Computed properties of AlIn3Br12 (C2)

AlIn3Br12 was derived from InBr3 (C2/m) by replacing 25% of the In by Al in an ordered pattern.

Structure relaxed by HSE06+D3 in the program VASP. Relaxed separately: r2SCAN+D3(BJ) (VASP) and the machine-learned potential PET-OMat-S+D3(BJ).

Computing times, on virtual CPUs of a shared Intel Xeon server
Method | k-points | One run
HSE06+D3 (VASP) | 3×2×2 | 7.1 min on 16 CPUs
r2SCAN+D3(BJ) (VASP) | 4×3×3 | 3.1 min on 6 CPUs
MVS (VASP) | 4×3×3 | 4 min on 4 CPUs
DD-r2SCANH (VASP) | 2×2×2 | 3.9 min on 16 CPUs
PET-OMat-S+D3(BJ) | n/a | under 1 s on 1 CPU
One run is the wall time to compute the 16-atom cell from scratch, at fixed geometry with those k-points, plus any analysis of its bands, orbitals and charges, which differs between methods. One run of DD-r2SCANH (VASP) leaves out the run for its permittivity. Semilocal runs correct the energies, forces and stresses of HSE06+D3 (VASP) for a coarse k-mesh, and a single run's time leaves them out.

The formation energy's elemental references include the Br2 molecule. HSE06+D3 (VASP): In tests on layered crystals, this functional mostly had a layer's own lattice within 1%, but put the layers 2 to 3% too far apart. The HSE06+D3 k-mesh is coarse, which can put its gap about 0.05 eV off.

data_AlIn3Br12
_symmetry_space_group_name_H-M 'C2'
_symmetry_Int_Tables_number 5
_cell_length_a 13.271
_cell_length_b 11.596
_cell_length_c 6.685
_cell_angle_alpha 90
_cell_angle_beta 100.16
_cell_angle_gamma 90
loop_
_atom_site_label
_atom_site_fract_x
_atom_site_fract_y
_atom_site_fract_z
Br1 0.3797 0.4971 0.1016
Br2 0.3868 0.0128 0.6045
Br3 0.3873 0.1712 0.156
Br4 0.1182 0.178 0.3678
Br5 0.1121 0.8151 0.3759
Br6 0.1192 0.3261 0.8677
Al1 0 0.6669 0.5
In1 0 0.1658 0
In2 0 0.3387 0.5
In3 0 0.8283 0

Property | HSE06+D3 | r2SCAN+D3(BJ) | PET-OMat-S+D3(BJ)
Band gap (eV) | 3.92 | 3.15 | n/a
Formation energy (eV/atom) | n/a | −1.281 | −1.192
Volume per atom (Å³) | 31.65 | 30.30 | 30.50
Bulk modulus (GPa) | n/a | n/a | 15

In HSE06+D3 the gap is indirect; the valence edge is mainly Br p; the conduction edge is mainly In s and Br p. The hybrid DD-r2SCANH in the program VASP disagrees on the band gap, giving 5.02 eV.

At 0 K, PET-OMat-S+D3(BJ) finds no imaginary vibration in a supercell of 32 atoms. Its HSE06+D3 energy of mixing from InBr3 and AlBr3 in the C2/m structure is +4 meV/atom.